Relaxed structures: PdIn2

One point defect at a time was put into PdIn2: Pd vacancy; In-on-Pd antisite. The perfect cell has 24 atoms. Its lattice was held, and the atoms relaxed.

A neutral Pd vacancy in PdIn2 (I4/mcm), 24-atom cell, relaxed in r2SCAN:
{"group": "I422", "cell": {"a": 9.285, "c": 11.426}, "sites": [["In", "16k", 0.0801, 0.2497, 0.8739], ["In", "16k", 0.0803, 0.2472, 0.3773], ["Pd", "2a", 0, 0, 0], ["Pd", "4c", 0, 0.5, 0], ["Pd", "4d", 0, 0.5, 0.25], ["Pd", "4e", 0, 0, 0.2548]]}

A neutral Pd vacancy in PdIn2 (I4/mcm), 24-atom cell, relaxed in PBEsol:
{"group": "I422", "cell": {"a": 9.248, "c": 11.247}, "sites": [["In", "16k", 0.0821, 0.2473, 0.3769], ["In", "16k", 0.0826, 0.2495, 0.8741], ["Pd", "2a", 0, 0, 0], ["Pd", "4c", 0, 0.5, 0], ["Pd", "4d", 0, 0.5, 0.25], ["Pd", "4e", 0, 0, 0.255]]}

A neutral In-on-Pd antisite in PdIn2 (I4/mcm), 24-atom cell, relaxed in r2SCAN:
{"group": "I422", "cell": {"a": 9.285, "c": 11.426}, "sites": [["In", "2b", 0, 0, 0.5], ["In", "16k", 0.0856, 0.2485, 0.8751], ["In", "16k", 0.0934, 0.2616, 0.3697], ["Pd", "2a", 0, 0, 0], ["Pd", "4c", 0, 0.5, 0], ["Pd", "4d", 0, 0.5, 0.25], ["Pd", "4e", 0, 0, 0.2558]]}

A neutral In-on-Pd antisite in PdIn2 (I4/mcm), 24-atom cell, relaxed in PBEsol:
{"group": "I422", "cell": {"a": 9.248, "c": 11.247}, "sites": [["In", "2b", 0, 0, 0.5], ["In", "16k", 0.0864, 0.2487, 0.875], ["In", "16k", 0.0942, 0.2612, 0.37], ["Pd", "2a", 0, 0, 0], ["Pd", "4c", 0, 0.5, 0], ["Pd", "4d", 0, 0.5, 0.25], ["Pd", "4e", 0, 0, 0.2557]]}
